Relaxed structures: Pt3Al

One point defect at a time was put into Pt3Al: Al vacancy; Pt vacancy (site 1 of 2). The perfect cell has 32 atoms. Its lattice was held, and the atoms relaxed.

A neutral Al vacancy in Pt3Al (I4/mcm), 32-atom cell, relaxed in PBEsol (VASP):
{"group": "I-4m2", "cell": {"a": 7.714, "c": 15.643}, "sites": [["Al", "2a", 0, 0, 0], ["Al", "2c", 0, 0.5, 0.25], ["Al", "2d", 0, 0.5, 0.75], ["Al", "4e", 0, 0, 0.2524], ["Al", "4f", 0, 0.5, 0.5001], ["Pt", "8g", 0.2493, 0.2493, 0.5], ["Pt", "8h", 0.25, 0.25, 0.75], ["Pt", "8i", 0, 0.248, 0.6242], ["Pt", "8i", 0, 0.2491, 0.1247], ["Pt", "8i", 0, 0.2507, 0.3755], ["Pt", "8i", 0, 0.2517, 0.8752]]}

A neutral Pt vacancy (site 1 of 2) in Pt3Al (I4/mcm), 32-atom cell, relaxed in PBEsol (VASP):
{"group": "I422", "cell": {"a": 7.714, "c": 15.643}, "sites": [["Al", "8g", 0.2449, 0.2449, 0], ["Al", "8j", 0.2491, 0.2509, 0.75], ["Pt", "2b", 0, 0, 0.5], ["Pt", "4c", 0, 0.5, 0], ["Pt", "4d", 0, 0.5, 0.25], ["Pt", "4e", 0, 0, 0.249], ["Pt", "16k", 0.0317, 0.2462, 0.877], ["Pt", "16k", 0.0324, 0.2506, 0.3751]]}
